Relaxed structures: HfZrTaSe6

In HfZrTaSe6, one Ta atom in 4 was replaced by Nb or Bi. All runs used one cell of 36 atoms, in which the atoms and the lattice relaxed.

HfZrTaSe6 (P3m1), relaxed in rVV10:
{"group": "P3m1", "cell": {"a": 3.719, "c": 18.632}, "sites": [["Hf", "1a", 0, 0, 0.9989], ["Se", "1b", "1/3", "2/3", 0.0856], ["Se", "1b", "1/3", "2/3", 0.423], ["Se", "1b", "1/3", "2/3", 0.7516], ["Se", "1c", "2/3", "1/3", 0.2465], ["Se", "1c", "2/3", "1/3", 0.5816], ["Se", "1c", "2/3", "1/3", 0.9117], ["Ta", "1a", 0, 0, 0.6666], ["Zr", "1a", 0, 0, 0.3346]]}

Nb substituting for Ta in HfZrTaSe6 (P3m1), 1 in 4, relaxed in r2SCAN+D3(BJ):
{"group": "P3m1", "cell": {"a": 7.354, "c": 18.59}, "sites": [["Hf", "1a", 0, 0, 0.9987], ["Hf", "3d", 0, 0.5, 0.9988], ["Nb", "1a", 0, 0, 0.6664], ["Se", "1b", "1/3", "2/3", 0.248], ["Se", "1b", "1/3", "2/3", 0.583], ["Se", "1b", "1/3", "2/3", 0.9133], ["Se", "1c", "2/3", "1/3", 0.0841], ["Se", "1c", "2/3", "1/3", 0.4217], ["Se", "1c", "2/3", "1/3", 0.7498], ["Se", "3d", 0.1666, 0.3333, 0.0841], ["Se", "3d", 0.1667, 0.3333, 0.4218], ["Se", "3d", 0.1681, 0.3362, 0.75], ["Se", "3d", 0.3333, 0.1666, 0.248], ["Se", "3d", 0.3333, 0.1667, 0.9132], ["Se", "3d", 0.3362, 0.1681, 0.5829], ["Ta", "3d", 0, 0.5, 0.6664], ["Zr", "1a", 0, 0, 0.3349], ["Zr", "3d", 0.5, 0, 0.3348]]}

Nb substituting for Ta in HfZrTaSe6 (P3m1), 1 in 4, relaxed in rVV10:
{"group": "P3m1", "cell": {"a": 7.442, "c": 18.629}, "sites": [["Hf", "1a", 0, 0, 0.9988], ["Hf", "3d", 0, 0.5, 0.9988], ["Nb", "1a", 0, 0, 0.6666], ["Se", "1b", "1/3", "2/3", 0.2465], ["Se", "1b", "1/3", "2/3", 0.5816], ["Se", "1b", "1/3", "2/3", 0.9118], ["Se", "1c", "2/3", "1/3", 0.0856], ["Se", "1c", "2/3", "1/3", 0.4229], ["Se", "1c", "2/3", "1/3", 0.7517], ["Se", "3d", 0.1666, 0.3333, 0.0856], ["Se", "3d", 0.1667, 0.3333, 0.423], ["Se", "3d", 0.1679, 0.3359, 0.7518], ["Se", "3d", 0.3333, 0.1666, 0.2465], ["Se", "3d", 0.3333, 0.1667, 0.9117], ["Se", "3d", 0.3359, 0.168, 0.5815], ["Ta", "3d", 0, 0.5, 0.6666], ["Zr", "1a", 0, 0, 0.3346], ["Zr", "3d", 0.5, 0, 0.3346]]}

Bi substituting for Ta in HfZrTaSe6 (P3m1), 1 in 4, relaxed in r2SCAN+D3(BJ):
{"group": "P3m1", "cell": {"a": 7.493, "c": 18.485}, "sites": [["Bi", "1a", 0, 0, 0.6663], ["Hf", "1a", 0, 0, 0.999], ["Hf", "3d", 0.5001, 0.0003, 0.9994], ["Se", "1b", "1/3", "2/3", 0.2485], ["Se", "1b", "1/3", "2/3", 0.5841], ["Se", "1b", "1/3", "2/3", 0.9151], ["Se", "1c", "2/3", "1/3", 0.0836], ["Se", "1c", "2/3", "1/3", 0.42], ["Se", "1c", "2/3", "1/3", 0.7487], ["Se", "3d", 0.1665, 0.3331, 0.0834], ["Se", "3d", 0.1668, 0.3337, 0.4204], ["Se", "3d", 0.18, 0.3599, 0.7512], ["Se", "3d", 0.333, 0.1665, 0.2487], ["Se", "3d", 0.3337, 0.1668, 0.9146], ["Se", "3d", 0.3601, 0.18, 0.5816], ["Ta", "3d", 0.5, 0, 0.6664], ["Zr", "1a", 0, 0, 0.3347], ["Zr", "3d", 0.0003, 0.5001, 0.3342]]}

Bi substituting for Ta in HfZrTaSe6 (P3m1), 1 in 4, relaxed in rVV10:
{"group": "P3m1", "cell": {"a": 7.588, "c": 18.507}, "sites": [["Bi", "1a", 0, 0, 0.6664], ["Hf", "1a", 0, 0, 0.9989], ["Hf", "3d", 0.5002, 0.0004, 0.9995], ["Se", "1b", "1/3", "2/3", 0.247], ["Se", "1b", "1/3", "2/3", 0.5825], ["Se", "1b", "1/3", "2/3", 0.9136], ["Se", "1c", "2/3", "1/3", 0.0852], ["Se", "1c", "2/3", "1/3", 0.4211], ["Se", "1c", "2/3", "1/3", 0.7506], ["Se", "3d", 0.1665, 0.333, 0.0849], ["Se", "3d", 0.1669, 0.3337, 0.4217], ["Se", "3d", 0.1805, 0.3611, 0.7532], ["Se", "3d", 0.333, 0.1665, 0.2473], ["Se", "3d", 0.3337, 0.1669, 0.9131], ["Se", "3d", 0.3613, 0.1806, 0.5799], ["Ta", "3d", 0.5, 0, 0.6665], ["Zr", "1a", 0, 0, 0.3346], ["Zr", "3d", 0.0004, 0.5002, 0.334]]}
